Relaxed structures: MgSn2ZnO4

In MgSn2ZnO4, one O atom in 16 (site 1 of 4) was replaced by N or Cl. All runs used one cell of 32 atoms, in which the atoms and the lattice relaxed.

MgSn2ZnO4 (Pm), relaxed in r2SCAN+D3(BJ):
{"group": "Pm", "cell": {"a": 4.094, "b": 4.028, "c": 6.917, "beta": 106.78}, "sites": [["Mg", "1b", 0.8024, 0.5, 0.9301], ["O", "1a", 0.0859, 0, 0.5149], ["O", "1a", 0.7708, 0, 0.9296], ["O", "1b", 0.2404, 0.5, 0.8262], ["O", "1b", 0.9096, 0.5, 0.233], ["Sn", "1a", 0.6762, 0, 0.2429], ["Sn", "1b", 0.3165, 0.5, 0.5019], ["Zn", "1a", 0.1983, 0, 0.8213]]}

MgSn2ZnO4 (Pm), relaxed in rVV10:
{"group": "Pm", "cell": {"a": 4.05, "b": 4.123, "c": 7.219, "beta": 105.95}, "sites": [["Mg", "1b", 0.8674, 0.5, 0.0615], ["O", "1a", 0.5681, 0, 0.4842], ["O", "1a", 0.8388, 0, 0.0686], ["O", "1b", 0.4125, 0.5, 0.1722], ["O", "1b", 0.6831, 0.5, 0.769], ["Sn", "1a", 0.4299, 0, 0.7599], ["Sn", "1b", 0.8199, 0.5, 0.4966], ["Zn", "1a", 0.3803, 0, 0.1879]]}

MgSn2ZnO4 (Pm), relaxed in r2SCAN+rVV10:
{"group": "Pm", "cell": {"a": 4.097, "b": 4.03, "c": 6.922, "beta": 106.85}, "sites": [["Mg", "1b", 0.8027, 0.5, 0.9302], ["O", "1a", 0.086, 0, 0.5149], ["O", "1a", 0.7706, 0, 0.9295], ["O", "1b", 0.2404, 0.5, 0.8262], ["O", "1b", 0.9097, 0.5, 0.2331], ["Sn", "1a", 0.676, 0, 0.2427], ["Sn", "1b", 0.3167, 0.5, 0.5022], ["Zn", "1a", 0.1978, 0, 0.8212]]}

N substituting for O (site 1 of 4) in MgSn2ZnO4 (Pm), 1 in 16, spin-polarized, relaxed in r2SCAN+D3(BJ):
32
Lattice="0 -8.0643 0 2.6454 -4.0321 6.4605 -8.0686 4.0321 0.8073" pbc="T T T"
Mg -0.649 -6.048 0.537
Mg -0.63 -2.016 0.55
O -0.767 -4.046 0.578
O -0.767 0.014 0.578
O -4.769 -4.027 0.93
Mg -4.632 -2.016 0.928
O -4.769 -0.005 0.93
Mg -4.656 2.016 0.914
O -2.631 -6.048 1.439
Zn -2.759 -4.031 1.513
O -2.604 -2.016 1.46
Zn -2.759 -0.001 1.513
O -6.636 2.016 1.8
Zn -6.801 -4.043 1.865
O -6.643 -2.016 1.861
Zn -6.801 0.011 1.865
O -2.415 -8.068 3.524
Sn -1.446 -6.048 3.486
O -2.415 -4.028 3.524
Sn -1.426 -2.016 3.532
Sn -5.454 -6.048 3.878
O -6.436 -4.083 3.861
Sn -5.529 -2.016 3.861
O -6.436 0.051 3.861
O 1.712 -10.08 4.999
Sn 0.769 -8.02 5.01
N 1.665 -6.048 4.955
Sn 0.769 -4.076 5.01
Sn -3.346 -8.05 5.439
O -2.338 -6.048 5.402
Sn -3.346 -4.047 5.439
O -2.404 -2.016 5.398

N substituting for O (site 1 of 4) in MgSn2ZnO4 (Pm), 1 in 16, spin-polarized, relaxed in rVV10:
32
Lattice="0 -8.2589 0 2.7082 -4.1294 6.7932 -7.9756 4.1294 0.7324" pbc="T T T"
Mg -0.639 -6.194 0.501
Mg -0.622 -2.065 0.503
O -0.746 -4.144 0.574
O -0.746 0.015 0.574
Mg -4.581 -2.065 0.839
Mg -4.599 2.065 0.837
O -4.724 -4.124 0.895
O -4.724 -0.006 0.895
O -2.568 -2.065 1.446
O -2.591 -6.194 1.465
Zn -2.715 -4.124 1.603
Zn -2.715 -0.006 1.603
O -6.55 2.065 1.781
Zn -6.701 -4.147 1.928
O -6.55 -2.065 1.878
Zn -6.701 0.018 1.928
O -2.353 -8.268 3.641
Sn -1.367 -6.194 3.615
O -2.353 -4.12 3.641
Sn -1.326 -2.065 3.655
Sn -5.41 -2.065 3.946
Sn -5.313 -6.194 3.973
O -6.327 -4.177 3.956
O -6.327 0.048 3.956
N 1.729 -6.194 5.201
O 1.8 -10.324 5.266
Sn 0.806 -8.218 5.282
Sn 0.806 -4.17 5.282
O -2.232 -6.194 5.623
O -2.264 -2.065 5.625
Sn -3.255 -8.259 5.662
Sn -3.255 -4.129 5.662

N substituting for O (site 1 of 4) in MgSn2ZnO4 (Pm), 1 in 16, spin-polarized, relaxed in r2SCAN+rVV10:
32
Lattice="0 -8.0686 0 2.65 -4.0343 6.4652 -8.0697 4.0343 0.8026" pbc="T T T"
Mg -0.647 -6.051 0.537
Mg -0.629 -2.017 0.549
O -0.768 -4.048 0.578
O -0.768 0.014 0.578
O -4.77 -4.03 0.928
Mg -4.631 -2.017 0.925
O -4.77 -0.005 0.928
Mg -4.655 2.017 0.91
O -2.63 -6.051 1.438
Zn -2.76 -4.034 1.514
O -2.602 -2.017 1.462
Zn -2.76 -0.001 1.514
O -6.636 2.017 1.796
Zn -6.803 -4.046 1.863
O -6.644 -2.017 1.86
Zn -6.803 0.011 1.863
O -2.413 -8.073 3.524
Sn -1.444 -6.051 3.486
O -2.413 -4.03 3.524
Sn -1.425 -2.017 3.53
Sn -5.452 -6.051 3.873
O -6.435 -4.086 3.859
Sn -5.528 -2.017 3.856
O -6.435 0.052 3.859
O 1.717 -10.086 5.002
Sn 0.773 -8.026 5.015
N 1.668 -6.051 4.958
Sn 0.773 -4.077 5.015
Sn -3.344 -8.055 5.441
O -2.336 -6.051 5.403
Sn -3.344 -4.048 5.441
O -2.401 -2.017 5.398
